Relaxed structures: Fe3Ni2

Films of Fe3Ni2 with (001) faces were cut to different thicknesses. Each has the bulk's composition, and bare surfaces. Indices refer to the conventional cell of the ordered crystal (C2/m). On the cubic axes of the simpler crystal in which Fe and Ni aren't told apart, (001) is of the type {311}. The in-plane lattice was held at the bulk's, and all atoms relaxed.

Fe3Ni2 (C2/m), spin-polarized, relaxed in PBE:
{"group": "C2/m", "cell": {"a": 8.314, "b": 2.505, "c": 6.216, "beta": 117.81}, "sites": [["Fe", "2b", 0, 0.5, 0], ["Fe", "4i", 0.1907, 0.5, 0.7889], ["Ni", "4i", 0.1027, 0, 0.3983]]}

The (001) surface of Fe3Ni2 (C2/m), 5.5 Å film, spin-polarized, relaxed in PBE:
5
Lattice="2.5047 0 0 -1.2524 4.1571 0 0 0 17.3796" pbc="T T F"
Ni 0 2.609 6.583
Fe 1.252 0.693 7.509
Fe 1.252 2.9 8.69
Fe 0 0.949 9.871
Ni 0 3.19 10.797

The (001) surface of Fe3Ni2 (C2/m), 11.0 Å film, spin-polarized, relaxed in PBE:
10
Lattice="2.5047 0 0 -1.2524 4.1571 0 0 0 22.8775" pbc="T T F"
Ni 0 2.605 6.589
Fe 1.252 0.684 7.503
Fe 1.252 2.89 8.687
Fe 0 0.94 9.847
Ni 0 3.202 10.881
Ni 1.252 1.34 11.997
Fe 1.252 3.602 13.03
Fe 0 1.652 14.191
Fe 0 3.858 15.374
Ni 1.252 1.937 16.289

The (001) surface of Fe3Ni2 (C2/m), 16.5 Å film, spin-polarized, relaxed in PBE:
15
Lattice="2.5047 0 0 -1.2524 4.1571 0 0 0 28.3754" pbc="T T F"
Ni 0 2.609 6.589
Fe 1.252 0.688 7.503
Fe 1.252 2.893 8.687
Fe 0 0.944 9.847
Ni 0 3.207 10.879
Ni 1.252 1.347 11.997
Fe 1.252 3.605 13.026
Fe 0 1.642 14.188
Fe 0 3.837 15.35
Ni 1.252 1.938 16.379
Ni 0 0.078 17.496
Fe 0 2.341 18.528
Fe 1.252 0.391 19.689
Fe 1.252 2.597 20.872
Ni 0 0.676 21.787
